Relaxed structures: MgLaScO4

In MgLaScO4, every Mg atom was replaced by Ca, Zn or Cd. Each began in the structure of MgLaScO4, and the atoms and the lattice relaxed within its symmetry.

MgLaScO4 (I4mm), unstable to distortion according to a learned potential, relaxed in LDA (CP2K):
{"group": "I4mm", "cell": {"a": 3.768, "c": 11.696}, "sites": [["La", "2a", 0, 0, 0.6407], ["Mg", "2a", 0, 0, 0.9897], ["O", "2a", 0, 0, 0.1967], ["O", "2a", 0, 0, 0.824], ["O", "4b", 0, 0.5, 0.4903], ["Sc", "2a", 0, 0, 0.3682]]}

CaLaScO4 (I4mm), unstable to distortion according to a learned potential, relaxed in r2SCAN (VASP) (doubtful: two programs disagree under PBEsol):
{"group": "I4mm", "cell": {"a": 4.196, "c": 11.734}, "sites": [["Ca", "2a", 0, 0, 0.0068], ["La", "2a", 0, 0, 0.6479], ["O", "2a", 0, 0, 0.2089], ["O", "2a", 0, 0, 0.8126], ["O", "4b", 0, 0.5, 0.4736], ["Sc", "2a", 0, 0, 0.3767]]}

CaLaScO4 (I4mm), unstable to distortion according to a learned potential, relaxed in LDA (CP2K):
{"group": "I4mm", "cell": {"a": 4.093, "c": 11.639}, "sites": [["Ca", "2a", 0, 0, 0.0086], ["La", "2a", 0, 0, 0.648], ["O", "2a", 0, 0, 0.2071], ["O", "2a", 0, 0, 0.816], ["O", "4b", 0, 0.5, 0.4719], ["Sc", "2a", 0, 0, 0.3764]]}

ZnLaScO4 (I4mm), unstable to distortion according to a learned potential, relaxed in r2SCAN (VASP):
{"group": "I4mm", "cell": {"a": 3.856, "c": 11.944}, "sites": [["La", "2a", 0, 0, 0.6414], ["O", "2a", 0, 0, 0.2034], ["O", "2a", 0, 0, 0.8199], ["O", "4b", 0, 0.5, 0.4898], ["Sc", "2a", 0, 0, 0.3687], ["Zn", "2a", 0, 0, 0.9869]]}

ZnLaScO4 (I4mm), unstable to distortion according to a learned potential, relaxed in LDA (CP2K):
{"group": "I4mm", "cell": {"a": 3.8, "c": 11.816}, "sites": [["La", "2a", 0, 0, 0.6401], ["O", "2a", 0, 0, 0.2028], ["O", "2a", 0, 0, 0.8214], ["O", "4b", 0, 0.5, 0.4898], ["Sc", "2a", 0, 0, 0.368], ["Zn", "2a", 0, 0, 0.988]]}

CdLaScO4 (I4mm), unstable to distortion according to a learned potential, relaxed in r2SCAN (VASP):
{"group": "I4mm", "cell": {"a": 4.14, "c": 11.878}, "sites": [["Cd", "2a", 0, 0, 0.0126], ["La", "2a", 0, 0, 0.6481], ["O", "2a", 0, 0, 0.2096], ["O", "2a", 0, 0, 0.8118], ["O", "4b", 0, 0.5, 0.4714], ["Sc", "2a", 0, 0, 0.3751]]}
